Relaxed structures: YPd4Sb2

One point defect at a time was put into YPd4Sb2: Pd vacancy; Sb vacancy; Y-on-Sb antisite. The perfect cell has 28 atoms. Its lattice was held, and the atoms relaxed.

YPd4Sb2 (P42/mnm), relaxed in PBEsol (VASP):
{"group": "P4_2/mnm", "cell": {"a": 7.792, "c": 4.302}, "sites": [["Pd", "8i", 0.0982, 0.3529, 0.5], ["Sb", "4f", 0.216, 0.784, 0.5], ["Y", "2a", 0, 0, 0]]}

A neutral Pd vacancy in YPd4Sb2 (P42/mnm), 28-atom cell, relaxed in r2SCAN (VASP):
27
Lattice="0 0 8.6526 7.8812 0 4.3263 0 7.8812 4.3263" pbc="T T T"
Pd 2.655 0.721 2.13
Pd 0.803 2.88 2.151
Pd 4.714 1.203 4.326
Sb 2.231 2.192 4.326
Pd 1.155 4.694 4.326
Pd 2.655 0.721 6.523
Sb 6.241 1.69 6.485
Pd 0.803 2.88 6.502
Y 4.013 3.883 6.46
Sb 1.734 6.017 6.554
Pd 4.678 1.18 8.653
Sb 2.222 2.36 8.653
Pd 6.684 3.199 8.653
Sb 5.617 5.693 8.653
Pd 3.131 6.724 8.653
Y 0.016 7.831 8.653
Sb 6.241 1.69 10.821
Y 4.013 3.883 10.845
Pd 7.105 5.172 10.805
Sb 1.734 6.017 10.751
Pd 5.042 7.14 10.831
Pd 6.794 3.205 12.979
Sb 5.642 5.651 12.979
Pd 3.123 6.722 12.979
Y 0.106 7.846 12.979
Pd 5.042 7.14 15.127
Pd 7.105 5.172 15.153

A neutral Pd vacancy in YPd4Sb2 (P42/mnm), 28-atom cell, relaxed in PBEsol (VASP):
27
Lattice="0 0 8.6037 7.7919 0 4.3018 0 7.7919 4.3018" pbc="T T T"
Pd 2.622 0.721 2.105
Pd 0.806 2.867 2.155
Pd 4.686 1.18 4.302
Sb 2.221 2.167 4.302
Pd 1.116 4.66 4.302
Pd 0.806 2.867 6.449
Y 3.985 3.823 6.414
Pd 2.622 0.721 6.499
Sb 6.189 1.656 6.451
Sb 1.715 5.929 6.531
Pd 4.618 1.166 8.604
Sb 2.187 2.382 8.604
Pd 6.604 3.16 8.604
Sb 5.538 5.632 8.604
Pd 3.082 6.685 8.604
Y 0.011 7.742 8.604
Pd 7.008 5.107 10.742
Sb 1.715 5.929 10.677
Sb 6.189 1.656 10.756
Y 3.985 3.823 10.793
Pd 4.963 7.05 10.776
Pd 6.755 3.156 12.906
Sb 5.567 5.575 12.906
Pd 3.073 6.651 12.906
Y 0.117 7.755 12.906
Pd 4.963 7.05 15.035
Pd 7.008 5.107 15.069

A neutral Sb vacancy in YPd4Sb2 (P42/mnm), 28-atom cell, relaxed in r2SCAN (VASP):
{"group": "Imm2", "cell": {"a": 8.653, "b": 11.146, "c": 11.146}, "sites": [["Pd", "4d", 0, 0.1831, 0.365], ["Pd", "4d", 0, 0.1938, 0.6163], ["Pd", "4d", 0, 0.2537, 0.868], ["Pd", "4d", 0, 0.2615, 0.1236], ["Pd", "8e", 0.239, 0.3715, 0.2672], ["Pd", "8e", 0.2408, 0.3717, 0.7229], ["Sb", "2a", 0, 0, 0.7574], ["Sb", "2b", 0, 0.5, 0.1973], ["Sb", "2b", 0, 0.5, 0.791], ["Sb", "8e", 0.2412, 0.2855, 0.4938], ["Y", "2a", 0, 0, 0.1317], ["Y", "2b", 0, 0.5, 0.4943], ["Y", "4c", 0.2259, 0, 0.4818]]}

A neutral Sb vacancy in YPd4Sb2 (P42/mnm), 28-atom cell, relaxed in PBEsol (VASP):
{"group": "Imm2", "cell": {"a": 8.604, "b": 11.019, "c": 11.019}, "sites": [["Pd", "4d", 0, 0.187, 0.635], ["Pd", "4d", 0, 0.1971, 0.3828], ["Pd", "4d", 0, 0.2536, 0.1323], ["Pd", "4d", 0, 0.262, 0.8768], ["Pd", "8e", 0.2388, 0.3715, 0.735], ["Pd", "8e", 0.2414, 0.3718, 0.2752], ["Sb", "2a", 0, 0, 0.2408], ["Sb", "2b", 0, 0.5, 0.207], ["Sb", "2b", 0, 0.5, 0.8057], ["Sb", "8e", 0.2419, 0.2872, 0.5062], ["Y", "2a", 0, 0, 0.8694], ["Y", "2b", 0, 0.5, 0.506], ["Y", "4c", 0.2231, 0, 0.5175]]}

A neutral Y-on-Sb antisite in YPd4Sb2 (P42/mnm), 28-atom cell, relaxed in r2SCAN (VASP):
{"group": "Imm2", "cell": {"a": 8.653, "b": 11.146, "c": 11.146}, "sites": [["Pd", "4d", 0, 0.2198, 0.3749], ["Pd", "4d", 0, 0.222, 0.6239], ["Pd", "4d", 0, 0.2585, 0.1329], ["Pd", "4d", 0, 0.2701, 0.8754], ["Pd", "8e", 0.2384, 0.3704, 0.728], ["Pd", "8e", 0.2491, 0.1264, 0.7759], ["Sb", "2a", 0, 0, 0.6999], ["Sb", "2b", 0, 0.5, 0.221], ["Sb", "2b", 0, 0.5, 0.7918], ["Sb", "8e", 0.2493, 0.2159, 0.0016], ["Y", "2a", 0, 0, 0.2656], ["Y", "2a", 0, 0, 0.9654], ["Y", "2b", 0, 0.5, 0.5045], ["Y", "4c", 0.233, 0.5, 0.0075]]}

A neutral Y-on-Sb antisite in YPd4Sb2 (P42/mnm), 28-atom cell, relaxed in PBEsol (VASP):
{"group": "Imm2", "cell": {"a": 8.604, "b": 11.019, "c": 11.019}, "sites": [["Pd", "4d", 0, 0.2233, 0.6253], ["Pd", "4d", 0, 0.2246, 0.3751], ["Pd", "4d", 0, 0.262, 0.8675], ["Pd", "4d", 0, 0.2708, 0.1246], ["Pd", "8e", 0.2405, 0.3701, 0.2702], ["Pd", "8e", 0.2481, 0.1262, 0.225], ["Sb", "2a", 0, 0, 0.3019], ["Sb", "2b", 0, 0.5, 0.211], ["Sb", "2b", 0, 0.5, 0.7797], ["Sb", "8e", 0.249, 0.2149, 0.9981], ["Y", "2a", 0, 0, 0.0327], ["Y", "2a", 0, 0, 0.7316], ["Y", "2b", 0, 0.5, 0.4971], ["Y", "4c", 0.232, 0.5, 0.9939]]}
